BaLa2YRu (P4/mmm)

This crystal was modelled from SrLa2YRu (P4/mmm) by replacing Sr by Ba.

Method
Our DFT code relaxed the cell in r2SCAN, with our DFT code's soft PAW datasets, plane waves to 500 eV, Gaussian smearing of 0.1 eV. A copy was also relaxed with PBEsol (our DFT code).

Computing times, on virtual CPUs of a shared AMD EPYC server
Method | k-points | One run
r2SCAN (our DFT code) | 7×7×7 | 37 s on 1 CPU
r2SCAN (VASP) | 7×7×7 | not given
PBEsol (our DFT code) | 7×7×7 | 33 s on 1 CPU
TPSS (Quantum ESPRESSO) | 7×7×7 | not given
TM (VASP) | 7×7×7 | not given
HSE06 (our DFT code) | 6×6×6 | 52 s on 4 CPUs
HISS+SOC (our DFT code) | 6×6×6 | 1.9 min on 16 CPUs
One run is the wall time to compute the 5-atom cell from scratch, at fixed geometry with those k-points, plus any analysis of its bands, orbitals and charges, which differs between methods.

The plasma energy is the unscreened one, from the bands' slopes on the Fermi surface, which was sampled on a fine grid of its own, and not on the k-mesh. It is not the plasmon's energy, which is shifted by transitions between bands. Among metals that have been measured, Drude fits to optical data mostly come within 10% of such values for simple and noble metals. They are up to about 40% lower for transition metals and their compounds, and lower still for strongly correlated ones. The mean over directions is a root mean square. The product ρλ of resistivity and mean free path follows from the Fermi surface alone, which was sampled on a fine grid of its own, and not on the k-mesh. It assumes one mean free path λ for all electrons, and gives neither ρ nor λ by itself. The smaller it is, the less resistivity a thin film's or wire's surfaces add. As a guide to real films it is rough: among metals that have been measured, fits to resistivity against thickness match it for some, and are larger for most, at times tenfold. The mean over directions is a harmonic one. The k-mesh alone can make changes of about 3% in the density of states, so its trend here is hardly resolved.

Properties
Formation energy (eV/atom): r2SCAN gives −0.143, PBEsol gives −0.074
Volume per atom (Å³): r2SCAN gives 36.42, PBEsol gives 34.47
Drude plasma energy (mean over directions), in eV: r2SCAN gives 2.78, PBEsol gives 2.91
Resistivity times mean free path, ρλ (mean over directions), in 10⁻¹⁶ Ω m²: r2SCAN gives 22.8, PBEsol gives 20.8

It has no band gap in r2SCAN. It has none in HSE06 or HISS+SOC either. WC in the program GPAW has no result, as it didn't converge within the allowed steps.

Stability
At 0 K, PBEsol finds an imaginary vibration in a supercell of 40 atoms, which may only come from too few k-points, though local-orbital PBEsol in the program SIESTA finds no imaginary vibration at the zone centre.

Structure
The crystal is tetragonal (P4/mmm). Its primitive cell in extended XYZ format, in Å:
5
Lattice="5.6279 0 0 0 5.6279 0 0 0 5.7489" pbc="T T T"
Ba 0 0 0
Y 2.814 2.814 0
Ru 2.814 2.814 2.874
La 0 2.814 2.874
La 2.814 0 2.874